Relaxed structures: WGe2

In WGe2, one Ge atom in 18 was replaced by Si or As. All runs used one cell of 27 atoms, in which the atoms and the lattice relaxed.

Si substituting for Ge in WGe2 (I4/mmm), 1 in 18, relaxed in r2SCAN:
{"group": "I4mm", "cell": {"a": 9.951, "c": 8.162}, "sites": [["Ge", "2a", 0, 0, 0.6609], ["Ge", "8c", 0.1649, 0.1649, 0.164], ["Ge", "8c", 0.1668, 0.1668, 0.8379], ["Ge", "8d", 0, 0.3329, 0.6618], ["Ge", "8d", 0, 0.3338, 0.337], ["Si", "2a", 0, 0, 0.3408], ["W", "2a", 0, 0, 0.0033], ["W", "8c", 0.1654, 0.1654, 0.4984], ["W", "8d", 0, 0.3331, 0.9997]]}

Si substituting for Ge in WGe2 (I4/mmm), 1 in 18, relaxed in PBEsol:
{"group": "I4mm", "cell": {"a": 9.896, "c": 8.176}, "sites": [["Ge", "2a", 0, 0, 0.6617], ["Ge", "8c", 0.1651, 0.1651, 0.1644], ["Ge", "8c", 0.1668, 0.1668, 0.8373], ["Ge", "8d", 0, 0.3329, 0.6624], ["Ge", "8d", 0, 0.3338, 0.3364], ["Si", "2a", 0, 0, 0.34], ["W", "2a", 0, 0, 0.0034], ["W", "8c", 0.1655, 0.1655, 0.4984], ["W", "8d", 0, 0.3331, 0.9997]]}

Si substituting for Ge in WGe2 (I4/mmm), 1 in 18, relaxed in HSE06:
{"group": "I4mm", "cell": {"a": 9.927, "c": 8.139}, "sites": [["Ge", "2a", 0, 0, 0.6612], ["Ge", "8c", 0.1649, 0.1649, 0.1638], ["Ge", "8c", 0.1669, 0.1669, 0.8379], ["Ge", "8d", 0, 0.3329, 0.6618], ["Ge", "8d", 0, 0.3337, 0.3371], ["Si", "2a", 0, 0, 0.3409], ["W", "2a", 0, 0, 0.0032], ["W", "8c", 0.1655, 0.1655, 0.4985], ["W", "8d", 0, 0.3332, 0.9997]]}

As substituting for Ge in WGe2 (I4/mmm), 1 in 18, relaxed in r2SCAN:
{"group": "I4mm", "cell": {"a": 9.967, "c": 8.206}, "sites": [["As", "2a", 0, 0, 0.3399], ["Ge", "2a", 0, 0, 0.6682], ["Ge", "8c", 0.1667, 0.1667, 0.8381], ["Ge", "8c", 0.1684, 0.1684, 0.1613], ["Ge", "8d", 0, 0.3332, 0.6622], ["Ge", "8d", 0, 0.334, 0.3371], ["W", "2a", 0, 0, 0.0017], ["W", "8c", 0.1653, 0.1653, 0.4984], ["W", "8d", 0, 0.3332, 0.0005]]}

As substituting for Ge in WGe2 (I4/mmm), 1 in 18, relaxed in PBEsol:
{"group": "I4mm", "cell": {"a": 9.913, "c": 8.212}, "sites": [["As", "2a", 0, 0, 0.3393], ["Ge", "2a", 0, 0, 0.6682], ["Ge", "8c", 0.1668, 0.1668, 0.8376], ["Ge", "8c", 0.1683, 0.1683, 0.1618], ["Ge", "8d", 0, 0.3331, 0.6627], ["Ge", "8d", 0, 0.334, 0.3366], ["W", "2a", 0, 0, 0.0018], ["W", "8c", 0.1653, 0.1653, 0.4984], ["W", "8d", 0, 0.3332, 0.0005]]}

As substituting for Ge in WGe2 (I4/mmm), 1 in 18, relaxed in HSE06:
{"group": "I4mm", "cell": {"a": 9.939, "c": 8.184}, "sites": [["As", "2a", 0, 0, 0.3397], ["Ge", "2a", 0, 0, 0.668], ["Ge", "8c", 0.1667, 0.1667, 0.8381], ["Ge", "8c", 0.1683, 0.1683, 0.1614], ["Ge", "8d", 0, 0.3332, 0.6623], ["Ge", "8d", 0, 0.3339, 0.337], ["W", "2a", 0, 0, 0.0019], ["W", "8c", 0.1652, 0.1652, 0.4982], ["W", "8d", 0, 0.3332, 0.0006]]}
